Relaxed structures: Ga3AlN4

In Ga3AlN4, every Al atom was replaced by Y, In or Sb. Each began in the structure of Ga3AlN4, and the atoms and the lattice relaxed within its symmetry.

Ga3YN4 (P-43m), relaxed in PBEsol (VASP):
{"group": "P-43m", "cell": {"a": 4.685}, "sites": [["Ga", "3c", 0, 0.5, 0.5], ["N", "4e", 0.2685, 0.2685, 0.2685], ["Y", "1a", 0, 0, 0]]}
